Relaxed structures: ZrRuCoGa

One point defect at a time was put into ZrRuCoGa: Ga vacancy; Zr-on-Ga antisite. The perfect cell has 32 atoms. Its lattice was held, and the atoms relaxed.

ZrRuCoGa (F-43m), relaxed in r2SCAN+SOC:
{"group": "F-43m", "cell": {"a": 6.143}, "sites": [["Co", "4d", 0.25, 0.25, 0.75], ["Ga", "4b", 0, 0, 0.5], ["Ru", "4c", 0.25, 0.25, 0.25], ["Zr", "4a", 0, 0, 0]]}

A neutral Ga vacancy in ZrRuCoGa (F-43m), 32-atom cell, relaxed in r2SCAN:
{"group": "F-43m", "cell": {"a": 12.285}, "sites": [["Co", "16e", 0.1224, 0.1224, 0.6224], ["Co", "16e", 0.1257, 0.1257, 0.1257], ["Ga", "4c", 0.25, 0.25, 0.25], ["Ga", "24f", 0, 0, 0.2504], ["Ru", "16e", 0.1237, 0.1237, 0.8763], ["Ru", "16e", 0.1256, 0.1256, 0.3744], ["Zr", "4a", 0, 0, 0], ["Zr", "4b", 0, 0, 0.5], ["Zr", "24g", 0.0037, 0.25, 0.75]]}

A neutral Ga vacancy in ZrRuCoGa (F-43m), 32-atom cell, relaxed in PBEsol:
{"group": "F-43m", "cell": {"a": 12.216}, "sites": [["Co", "16e", 0.1228, 0.1228, 0.6228], ["Co", "16e", 0.1257, 0.1257, 0.1257], ["Ga", "4c", 0.25, 0.25, 0.25], ["Ga", "24f", 0, 0, 0.2503], ["Ru", "16e", 0.1242, 0.1242, 0.8758], ["Ru", "16e", 0.1256, 0.1256, 0.3744], ["Zr", "4a", 0, 0, 0], ["Zr", "4b", 0, 0, 0.5], ["Zr", "24g", 0.0036, 0.25, 0.75]]}

A neutral Ga vacancy in ZrRuCoGa (F-43m), 32-atom cell, relaxed in r2SCAN+SOC:
{"group": "F-43m", "cell": {"a": 12.286}, "sites": [["Co", "16e", 0.1224, 0.1224, 0.6224], ["Co", "16e", 0.1257, 0.1257, 0.1257], ["Ga", "4c", 0.25, 0.25, 0.25], ["Ga", "24f", 0, 0, 0.2504], ["Ru", "16e", 0.1237, 0.1237, 0.8763], ["Ru", "16e", 0.1256, 0.1256, 0.3744], ["Zr", "4a", 0, 0, 0], ["Zr", "4b", 0, 0, 0.5], ["Zr", "24g", 0.0037, 0.25, 0.75]]}

A neutral Zr-on-Ga antisite in ZrRuCoGa (F-43m), 32-atom cell, relaxed in r2SCAN:
{"group": "F-43m", "cell": {"a": 12.285}, "sites": [["Co", "16e", 0.1241, 0.1241, 0.1241], ["Co", "16e", 0.1246, 0.1246, 0.6246], ["Ga", "4c", 0.25, 0.25, 0.25], ["Ga", "24f", 0, 0, 0.2505], ["Ru", "16e", 0.1243, 0.1243, 0.3757], ["Ru", "16e", 0.1257, 0.1257, 0.8743], ["Zr", "4a", 0, 0, 0], ["Zr", "4b", 0, 0, 0.5], ["Zr", "4d", 0.25, 0.25, 0.75], ["Zr", "24g", 0.0056, 0.25, 0.25]]}

A neutral Zr-on-Ga antisite in ZrRuCoGa (F-43m), 32-atom cell, relaxed in PBEsol:
{"group": "F-43m", "cell": {"a": 12.216}, "sites": [["Co", "16e", 0.1241, 0.1241, 0.1241], ["Co", "16e", 0.1245, 0.1245, 0.6245], ["Ga", "4c", 0.25, 0.25, 0.25], ["Ga", "24f", 0, 0, 0.2505], ["Ru", "16e", 0.1242, 0.1242, 0.3758], ["Ru", "16e", 0.1257, 0.1257, 0.8743], ["Zr", "4a", 0, 0, 0], ["Zr", "4b", 0, 0, 0.5], ["Zr", "4d", 0.25, 0.25, 0.75], ["Zr", "24g", 0.0055, 0.25, 0.25]]}

A neutral Zr-on-Ga antisite in ZrRuCoGa (F-43m), 32-atom cell, relaxed in r2SCAN+SOC:
{"group": "F-43m", "cell": {"a": 12.286}, "sites": [["Co", "16e", 0.1241, 0.1241, 0.1241], ["Co", "16e", 0.1246, 0.1246, 0.6246], ["Ga", "4c", 0.25, 0.25, 0.25], ["Ga", "24f", 0, 0, 0.2505], ["Ru", "16e", 0.1243, 0.1243, 0.3757], ["Ru", "16e", 0.1257, 0.1257, 0.8743], ["Zr", "4a", 0, 0, 0], ["Zr", "4b", 0, 0, 0.5], ["Zr", "4d", 0.25, 0.25, 0.75], ["Zr", "24g", 0.0056, 0.25, 0.25]]}
